Relaxed structures: CoCuZn4Hg4

A uniaxial stress strained CoCuZn4Hg4 along [100]. Positive strain is tensile. Indices refer to the conventional cell of the ordered crystal (Cmm2). The atoms and the rest of the lattice relaxed, so that the only stress is the imposed one.

CoCuZn4Hg4 (Cmm2), relaxed in PBE:
{"group": "Cmm2", "cell": {"a": 6.012, "b": 8.329, "c": 16.539}, "sites": [["Co", "2a", 0, 0, 0.5206], ["Co", "2a", 0, 0, 0.9783], ["Cu", "2b", 0, 0.5, 0.2468], ["Cu", "2b", 0, 0.5, 0.7518], ["Hg", "4c", 0.25, 0.25, 0.2459], ["Hg", "4c", 0.25, 0.25, 0.5277], ["Hg", "4d", 0.246, 0.5, 0.1036], ["Hg", "4d", 0.2497, 0, 0.3887], ["Zn", "4c", 0.25, 0.25, 0.7537], ["Zn", "4c", 0.25, 0.25, 0.9742], ["Zn", "4d", 0.2282, 0, 0.6408], ["Zn", "4d", 0.2424, 0, 0.8668]]}

CoCuZn4Hg4 (Cmm2), -1.2% uniaxial strain along [100], relaxed in PBE:
{"group": "Cmm2", "cell": {"a": 5.94, "b": 8.359, "c": 16.616}, "sites": [["Co", "2a", 0, 0, 0.5205], ["Co", "2a", 0, 0, 0.9783], ["Cu", "2b", 0, 0.5, 0.2468], ["Cu", "2b", 0, 0.5, 0.7518], ["Hg", "4c", 0.25, 0.25, 0.2461], ["Hg", "4c", 0.25, 0.25, 0.5277], ["Hg", "4d", 0.2462, 0.5, 0.1038], ["Hg", "4d", 0.25, 0.5, 0.3888], ["Zn", "4c", 0.25, 0.25, 0.7536], ["Zn", "4c", 0.25, 0.25, 0.9741], ["Zn", "4d", 0.2301, 0, 0.6402], ["Zn", "4d", 0.2435, 0, 0.867]]}

CoCuZn4Hg4 (Cmm2), -2.4% uniaxial strain along [100], relaxed in PBE:
{"group": "Cmm2", "cell": {"a": 5.868, "b": 8.392, "c": 16.693}, "sites": [["Co", "2a", 0, 0, 0.5205], ["Co", "2a", 0, 0, 0.9784], ["Cu", "2b", 0, 0.5, 0.2469], ["Cu", "2b", 0, 0.5, 0.7518], ["Hg", "4c", 0.25, 0.25, 0.2462], ["Hg", "4c", 0.25, 0.25, 0.5277], ["Hg", "4d", 0.2465, 0.5, 0.104], ["Hg", "4d", 0.2497, 0.5, 0.3889], ["Zn", "4c", 0.25, 0.25, 0.7534], ["Zn", "4c", 0.25, 0.25, 0.9741], ["Zn", "4d", 0.2319, 0, 0.6397], ["Zn", "4d", 0.2446, 0, 0.8673]]}

CoCuZn4Hg4 (Cmm2), -3.6% uniaxial strain along [100], relaxed in PBE:
{"group": "Cmm2", "cell": {"a": 5.796, "b": 8.425, "c": 16.771}, "sites": [["Co", "2a", 0, 0, 0.5205], ["Co", "2a", 0, 0, 0.9784], ["Cu", "2b", 0, 0.5, 0.2469], ["Cu", "2b", 0, 0.5, 0.7518], ["Hg", "4c", 0.25, 0.25, 0.2463], ["Hg", "4c", 0.25, 0.25, 0.5276], ["Hg", "4d", 0.2468, 0.5, 0.1042], ["Hg", "4d", 0.2495, 0.5, 0.389], ["Zn", "4c", 0.25, 0.25, 0.7532], ["Zn", "4c", 0.25, 0.25, 0.9741], ["Zn", "4d", 0.2338, 0, 0.6391], ["Zn", "4d", 0.2456, 0, 0.8676]]}

CoCuZn4Hg4 (Cmm2), -3.6% uniaxial strain along [100], other dimensions held, relaxed in PBE:
{"group": "Cmm2", "cell": {"a": 5.796, "b": 8.329, "c": 16.539}, "sites": [["Co", "2a", 0, 0, 0.52], ["Co", "2a", 0, 0, 0.9787], ["Cu", "2b", 0, 0.5, 0.2469], ["Cu", "2b", 0, 0.5, 0.7517], ["Hg", "4c", 0.25, 0.25, 0.2462], ["Hg", "4c", 0.25, 0.25, 0.5273], ["Hg", "4d", 0.2466, 0.5, 0.1047], ["Hg", "4d", 0.2496, 0.5, 0.3882], ["Zn", "4c", 0.25, 0.25, 0.7535], ["Zn", "4c", 0.25, 0.25, 0.9745], ["Zn", "4d", 0.2324, 0, 0.6396], ["Zn", "4d", 0.2454, 0, 0.8673]]}
